Crystal record: HfTaCr2C4 (R-3m)

This crystal was built from ZrTaCr2C4 (R-3m; itself made from TaC by substitution) by replacing Zr by Hf.

Method
The geometry is from PBEsol (VASP, 520 eV cutoff) under symmetry constraints. Single-point runs followed with HLE17 (VASP). Values from the machine-learned potential PET-OMat-S follow a separate relaxation.

Computing times, on virtual CPUs of a shared Intel Xeon server
Method | k-points | One run
PBEsol (VASP) | 14×14×14 | not given
HLE17 (VASP) | 14×14×14 | not given
r2SCAN (VASP) | 14×14×14 | not given
PET-OMat-S | n/a | under 1 s on 1 CPU
PBEsol+DMFT (w2dynamics) | 12×12×12 | 8.5 min on 8 CPUs
One run is the wall time to compute the 8-atom cell from scratch, at fixed geometry with those k-points, plus any analysis of its bands, orbitals and charges, which differs between methods. DMFT's k-points and times are for primitive cells, which can have fewer atoms, and one run covers its bands and all the iterations of its loop.

A machine-learned potential finds that this structure, once disturbed, distorts and gains at least 6 meV per atom. The formation energy's elemental references include diamond-cubic C. HLE17 is the meta-GGA TPSS with its exchange raised by a quarter and its correlation halved, for band gaps. The density of states is a broadened average over interpolated bands, and can be 20% or more from the value at the Fermi level itself. The spins were started parallel, and another order may lie lower.

Structure
The crystal is trigonal (R-3m). Its primitive cell in POSCAR format:
HfTaCr2C4
1.0
-3.0891 0 0
1.5446 -2.6752 0
1.5446 0.8917 9.6654
C Cr Hf Ta
4 2 1 1
Direct
0.239 0.6195 0.8585
0.761 0.3805 0.1415
0.2454 0.1227 0.3681
0.7546 0.8773 0.6319
0.4972 0.2486 0.7458
0.5028 0.7514 0.2542
0 0 0
0 0.5 0.5

Stability
At 0 K, PET-OMat-S finds it unstable, with imaginary vibration in a supercell of 32 atoms (down to 89i cm⁻¹).

Properties
Formation energy (eV/atom): PBEsol gives −0.307, PET-OMat-S gives −0.272
Spin moment per atom (μB): PBEsol gives 0.37, HLE17 gives 0.57
Volume per atom (Å³): PBEsol gives 9.98, PET-OMat-S gives 10.33
Bulk modulus (GPa): PET-OMat-S gives 214
Density of states at E_F (states/eV per atom): PBEsol gives 0.69, HLE17 gives 0.33

It has no band gap in PBEsol, and the states at the Fermi level are mainly Cr d. Dynamical mean-field theory (PBEsol+DMFT in w2dynamics; U = 4.5 eV and J = 0.7 eV on Cr d) describes the paramagnet at 600 K. Such results depend on U and J. The paramagnet is a metal whose quasiparticles are damped, so its mass enhancement is rough. It has a mass enhancement of 2.1 and unscreened d moments of up to 1.0 μB.